Relaxed structures from a DFT study of interstitial Ar in WS2 (P63/mmc)

They can include metastable forms and reference structures, such as a clean host or a free molecule. Learned potentials proposed many of the starting structures, and made any amorphous part.

A periodic cell (ArS36W18), relaxed in r2SCAN+rVV10:
55
Lattice="9.5115 0 0 4.7557 8.2372 0 0 0 12.4942" pbc="T T T"
S 4.76 0.943 1.728
S 3.192 3.659 1.727
S 6.325 3.657 1.726
S 9.514 3.653 1.684
S 7.916 6.42 1.684
S 11.108 6.418 1.686
S 1.683 0.976 1.801
S 7.835 0.971 1.803
S 4.755 6.307 1.805
W 7.927 4.579 3.248
W 11.09 4.577 3.248
W 9.507 7.32 3.249
W 9.51 1.838 3.28
W 3.198 1.851 3.329
W 6.312 1.853 3.328
W 4.757 4.544 3.329
W 6.346 7.321 3.281
W 12.668 7.317 3.285
S 1.588 0.921 4.844
S 7.93 0.92 4.845
S 9.513 3.676 4.805
S 4.758 6.414 4.845
S 7.937 6.406 4.806
S 11.083 6.403 4.808
S 4.759 0.888 4.858
S 3.144 3.683 4.858
S 6.372 3.683 4.859
S 9.508 1.823 7.643
S 7.895 4.555 7.629
S 11.122 4.554 7.63
S 6.337 7.317 7.643
S 9.508 7.349 7.63
S 12.679 7.316 7.644
S 3.183 1.834 7.68
S 6.33 1.831 7.682
S 4.754 4.561 7.682
W 1.599 0.92 9.203
W 4.759 0.917 9.239
W 7.921 0.916 9.207
W 3.176 3.659 9.239
W 6.34 3.658 9.239
W 9.51 3.693 9.159
W 4.756 6.399 9.208
W 7.955 6.385 9.159
W 11.068 6.386 9.159
S 9.511 1.93 10.682
S 6.431 7.266 10.685
S 12.584 7.262 10.687
S 3.158 1.819 10.802
S 6.35 1.817 10.803
S 4.753 4.584 10.803
S 7.941 4.58 10.761
S 11.075 4.579 10.76
S 9.507 7.294 10.76
Ar 0.001 0.001 12.492

A periodic cell (ArS36W18, charge +2), relaxed in r2SCAN+rVV10:
55
Lattice="9.5115 0 0 4.7557 8.2372 0 0 0 12.4942" pbc="T T T"
S 1.965 1.132 1.45
S 7.553 1.137 1.447
S 4.764 5.975 1.442
S 9.511 3.783 1.478
S 8.03 6.345 1.478
S 11.008 6.354 1.488
S 4.765 0.929 1.646
S 3.188 3.663 1.641
S 6.327 3.654 1.629
Ar 4.755 8.236 2.213
W 9.514 2.106 3.063
W 11.058 4.602 3.15
W 6.581 7.187 3.063
W 12.446 7.187 3.084
W 9.515 7.266 3.149
W 3.241 1.873 3.222
W 6.275 1.88 3.224
W 4.765 4.494 3.221
W 7.95 4.59 3.151
S 1.568 0.91 4.605
S 7.97 0.919 4.606
S 4.777 6.446 4.603
S 4.765 0.867 4.777
S 3.139 3.693 4.781
S 6.376 3.684 4.799
S 9.504 3.703 4.761
S 7.954 6.378 4.761
S 11.072 6.389 4.769
S 3.164 1.828 7.806
S 6.344 1.827 7.805
S 9.511 1.828 7.818
S 4.754 4.582 7.806
S 7.93 4.578 7.817
S 11.091 4.579 7.816
S 6.338 7.323 7.818
S 9.511 7.316 7.817
S 12.681 7.321 7.819
W 1.589 0.92 9.376
W 4.759 0.92 9.361
W 7.929 0.919 9.375
W 3.175 3.664 9.362
W 6.343 3.664 9.361
W 9.515 3.663 9.377
W 4.759 6.41 9.376
W 7.928 6.412 9.378
W 11.102 6.411 9.379
S 3.178 1.835 10.92
S 6.332 1.835 10.919
S 9.51 1.829 10.939
S 4.755 4.565 10.92
S 7.919 4.571 10.929
S 11.1 4.571 10.93
S 6.339 7.321 10.939
S 9.51 7.327 10.931
S 12.682 7.322 10.94

A periodic cell (ArS76W38), relaxed in r2SCAN+rVV10:
115
Lattice="-11.0967 -8.2372 0 -12.6819 5.4914 0 -6.341 0 -12.4942" pbc="T T T"
S -23.788 -4.561 -10.862
S -22.19 -1.822 -10.869
S -19.019 -1.836 -10.862
S -15.851 -1.837 -10.875
S -12.664 -1.816 -10.875
S -23.763 0.932 -10.861
S -14.277 0.933 -10.875
S -20.61 -4.583 -10.832
S -17.434 -4.603 -10.832
S -14.256 -4.583 -10.837
S -25.371 -1.81 -10.832
S -9.477 -1.805 -10.83
S -20.59 0.926 -10.831
S -17.452 0.924 -10.835
S -11.083 0.939 -10.836
S -15.881 3.686 -10.83
S -15.767 -7.267 -10.695
S -8.006 0.973 -10.694
S -19.02 3.57 -10.692
W -25.363 -3.652 -9.285
W -19.019 -3.656 -9.285
W -15.845 -3.653 -9.291
W -22.197 -3.647 -9.298
W -12.672 -3.641 -9.302
W -23.766 -0.904 -9.297
W -20.607 -0.918 -9.298
W -17.428 -0.92 -9.302
W -14.264 -0.907 -9.321
W -11.095 -0.903 -9.291
W -22.188 1.84 -9.284
W -15.853 1.834 -9.29
W -12.693 1.839 -9.303
W -17.433 -6.388 -9.212
W -14.217 -6.37 -9.208
W -7.932 -0.912 -9.211
W -19.02 1.781 -9.205
W -9.556 1.866 -9.206
W -17.427 4.578 -9.21
S -15.826 -7.3 -7.655
S -11.096 -4.563 -7.739
S -20.618 -4.52 -7.702
S -17.429 -4.537 -7.707
S -14.247 -4.516 -7.707
S -25.312 -1.832 -7.705
S -22.189 -1.822 -7.741
S -19.014 -1.823 -7.741
S -15.836 -1.819 -7.748
S -12.687 -1.812 -7.749
S -9.537 -1.832 -7.706
S -20.638 0.883 -7.701
S -17.399 0.88 -7.704
S -14.266 0.911 -7.75
S -11.147 0.914 -7.706
S -7.944 0.937 -7.655
S -19.021 3.641 -7.654
S -15.825 3.649 -7.706
S -12.681 3.664 -7.742
S -17.439 -6.41 -4.751
S -14.295 -6.395 -4.787
S -11.099 -6.387 -4.839
S -22.176 -3.683 -4.838
S -18.972 -3.66 -4.787
S -12.721 -3.626 -4.789
S -9.481 -3.629 -4.792
S -20.583 -0.913 -4.787
S -11.106 -0.923 -4.752
S -7.93 -0.923 -4.752
S -4.808 -0.913 -4.788
S -19.024 1.817 -4.754
S -15.873 1.77 -4.786
S -12.691 1.792 -4.786
S -9.501 1.774 -4.791
S -14.294 4.554 -4.838
S -15.853 -3.657 -4.743
S -17.433 -0.933 -4.744
S -14.283 -0.926 -4.745
W -12.693 -7.324 -3.283
W -20.564 -4.611 -3.287
W -11.1 -4.527 -3.288
W -22.188 -1.834 -3.282
W -15.902 3.624 -3.285
W -12.686 3.643 -3.281
W -17.427 -4.584 -3.19
W -14.267 -4.58 -3.203
W -7.931 -4.585 -3.209
W -19.025 -1.843 -3.202
W -15.856 -1.838 -3.172
W -12.692 -1.826 -3.191
W -9.513 -1.828 -3.195
W -6.354 -1.842 -3.196
W -17.448 0.895 -3.191
W -14.275 0.908 -3.202
W -11.101 0.91 -3.208
W -7.923 0.901 -3.195
W -4.757 0.906 -3.208
S -11.1 -6.315 -1.801
S -22.114 -3.718 -1.799
S -14.353 4.521 -1.798
S -14.239 -6.432 -1.663
S -19.037 -3.685 -1.657
S -12.668 -3.669 -1.658
S -9.53 -3.671 -1.662
S -20.643 -0.941 -1.663
S -4.749 -0.936 -1.661
S -15.864 1.837 -1.656
S -9.51 1.837 -1.661
S -12.685 1.857 -1.661
S -15.843 -3.679 -1.618
S -6.356 -3.678 -1.632
S -17.456 -0.93 -1.618
S -14.268 -0.908 -1.618
S -11.101 -0.909 -1.631
S -7.93 -0.924 -1.624
S -6.332 1.815 -1.631
Ar 0 0 0

A periodic cell (ArS36W18), relaxed in HSE06:
55
Lattice="9.5115 0 0 4.7557 8.2372 0 0 0 12.4942" pbc="T T T"
S 9.513 3.654 1.724
S 7.917 6.418 1.724
S 11.106 6.417 1.725
S 4.759 0.944 1.766
S 1.675 0.971 1.823
S 7.841 0.967 1.825
S 3.193 3.657 1.766
S 6.323 3.655 1.765
S 4.754 6.314 1.827
W 3.194 1.848 3.349
W 6.314 1.849 3.349
W 9.509 1.836 3.298
W 4.756 4.548 3.349
W 7.925 4.578 3.273
W 11.09 4.577 3.273
W 6.344 7.321 3.299
W 9.506 7.319 3.273
W 12.668 7.317 3.303
S 1.585 0.919 4.849
S 7.931 0.919 4.85
S 9.512 3.674 4.814
S 7.936 6.406 4.814
S 11.084 6.403 4.816
S 4.758 0.886 4.865
S 3.143 3.683 4.865
S 6.372 3.682 4.866
S 4.758 6.416 4.85
S 9.508 1.821 7.637
S 7.895 4.555 7.622
S 11.123 4.554 7.622
S 6.335 7.318 7.638
S 12.682 7.318 7.639
S 9.509 7.351 7.623
S 3.183 1.834 7.671
S 6.331 1.831 7.673
S 4.754 4.563 7.674
W 9.511 3.69 9.138
W 7.952 6.388 9.139
W 11.073 6.39 9.139
W 1.599 0.92 9.184
W 4.76 0.918 9.214
W 7.922 0.917 9.188
W 3.177 3.66 9.214
W 6.342 3.66 9.215
W 4.757 6.401 9.189
S 9.512 1.923 10.661
S 7.944 4.582 10.723
S 11.074 4.58 10.722
S 6.426 7.27 10.663
S 9.508 7.294 10.722
S 12.592 7.266 10.665
S 3.16 1.82 10.763
S 6.349 1.819 10.764
S 4.754 4.583 10.764
Ar 0.001 0 12.491

A periodic cell (ArS36W18, charge +2), relaxed in HSE06:
55
Lattice="9.5115 0 0 4.7557 8.2372 0 0 0 12.4942" pbc="T T T"
S 1.963 1.132 1.473
S 7.553 1.134 1.469
S 9.51 3.787 1.488
S 4.762 5.975 1.465
S 8.033 6.342 1.489
S 11.004 6.351 1.5
S 6.324 3.652 1.644
S 4.764 0.931 1.659
S 3.19 3.661 1.655
Ar 4.755 8.236 2.217
W 9.513 2.096 3.054
W 11.056 4.601 3.149
W 6.572 7.191 3.054
W 12.456 7.192 3.074
W 9.513 7.265 3.148
W 3.243 1.874 3.227
W 6.271 1.881 3.228
W 4.764 4.489 3.225
W 7.949 4.589 3.15
S 1.567 0.909 4.591
S 7.97 0.918 4.592
S 4.777 6.445 4.59
S 9.504 3.701 4.744
S 7.953 6.378 4.744
S 4.764 0.865 4.768
S 3.137 3.693 4.772
S 6.377 3.684 4.79
S 11.074 6.39 4.75
S 3.165 1.828 7.819
S 6.345 1.828 7.818
S 9.511 1.829 7.83
S 4.755 4.581 7.819
S 7.93 4.579 7.828
S 11.092 4.579 7.827
S 6.339 7.324 7.83
S 9.511 7.317 7.827
S 12.681 7.322 7.83
W 1.591 0.921 9.376
W 4.76 0.921 9.363
W 7.93 0.92 9.375
W 3.176 3.665 9.363
W 6.345 3.665 9.362
W 9.517 3.664 9.376
W 4.76 6.41 9.375
W 7.93 6.412 9.376
W 11.102 6.412 9.377
S 3.178 1.835 10.911
S 6.333 1.835 10.909
S 9.51 1.83 10.925
S 4.755 4.566 10.91
S 7.92 4.572 10.916
S 11.101 4.572 10.917
S 6.34 7.321 10.925
S 9.511 7.327 10.918
S 12.682 7.322 10.925

A periodic cell (ArS36W18), relaxed in DD-RSH-CAM:
55
Lattice="9.5115 0 0 4.7557 8.2372 0 0 0 12.4942" pbc="T T T"
S 9.513 3.655 1.719
S 7.918 6.418 1.718
S 11.107 6.417 1.72
S 4.759 0.944 1.761
S 1.677 0.972 1.819
S 7.841 0.967 1.821
S 3.193 3.657 1.761
S 6.323 3.655 1.76
S 4.755 6.314 1.823
W 3.194 1.848 3.347
W 6.315 1.849 3.347
W 9.509 1.837 3.296
W 4.756 4.548 3.348
W 7.925 4.578 3.27
W 11.09 4.577 3.27
W 6.344 7.321 3.297
W 9.507 7.319 3.27
W 12.668 7.317 3.301
S 1.585 0.92 4.849
S 9.512 3.675 4.814
S 7.936 6.406 4.814
S 11.084 6.403 4.816
S 4.759 0.886 4.865
S 7.932 0.919 4.851
S 3.143 3.684 4.866
S 6.373 3.683 4.867
S 4.758 6.416 4.851
S 9.508 1.821 7.637
S 7.894 4.554 7.621
S 11.123 4.553 7.622
S 6.335 7.318 7.637
S 12.681 7.318 7.638
S 9.508 7.351 7.622
S 3.183 1.834 7.671
S 6.33 1.831 7.673
S 4.754 4.562 7.674
W 9.511 3.69 9.14
W 7.952 6.388 9.14
W 11.073 6.389 9.141
W 1.599 0.92 9.186
W 4.76 0.918 9.217
W 7.922 0.916 9.19
W 3.177 3.66 9.217
W 6.342 3.659 9.218
W 4.757 6.4 9.191
S 9.512 1.924 10.664
S 7.944 4.582 10.728
S 11.073 4.58 10.726
S 6.426 7.27 10.666
S 9.507 7.293 10.726
S 12.59 7.266 10.668
S 3.16 1.82 10.768
S 6.349 1.819 10.769
S 4.753 4.582 10.769
Ar 0.001 0 12.491

A periodic cell (ArS36W18, charge +2), relaxed in DD-RSH-CAM:
55
Lattice="9.5115 0 0 4.7557 8.2372 0 0 0 12.4942" pbc="T T T"
S 1.965 1.133 1.468
S 7.552 1.136 1.464
S 9.511 3.786 1.486
S 4.762 5.974 1.459
S 8.032 6.343 1.487
S 11.005 6.352 1.498
S 6.324 3.652 1.64
S 4.764 0.931 1.656
S 3.19 3.662 1.652
Ar 4.755 8.236 2.216
W 9.514 2.094 3.054
W 7.947 4.588 3.15
W 11.057 4.6 3.149
W 6.571 7.192 3.054
W 12.458 7.193 3.074
W 9.513 7.265 3.147
W 3.243 1.874 3.226
W 6.272 1.88 3.227
W 4.764 4.49 3.224
S 1.568 0.91 4.596
S 7.97 0.92 4.597
S 4.778 6.446 4.594
S 9.504 3.701 4.746
S 7.952 6.379 4.746
S 4.765 0.865 4.77
S 3.137 3.694 4.775
S 6.377 3.684 4.793
S 11.075 6.39 4.752
S 3.164 1.827 7.817
S 6.344 1.827 7.816
S 9.511 1.828 7.828
S 4.754 4.581 7.817
S 7.93 4.578 7.826
S 11.091 4.579 7.825
S 6.339 7.323 7.828
S 9.511 7.316 7.826
S 12.681 7.322 7.828
W 1.59 0.92 9.376
W 4.76 0.92 9.363
W 7.93 0.92 9.375
W 3.176 3.665 9.364
W 6.344 3.665 9.363
W 9.516 3.664 9.376
W 4.76 6.41 9.376
W 7.93 6.412 9.377
W 11.102 6.412 9.378
S 3.178 1.835 10.913
S 6.332 1.835 10.912
S 9.51 1.829 10.928
S 4.755 4.566 10.912
S 7.919 4.572 10.918
S 11.1 4.572 10.92
S 6.339 7.321 10.928
S 9.51 7.327 10.92
S 12.682 7.322 10.928
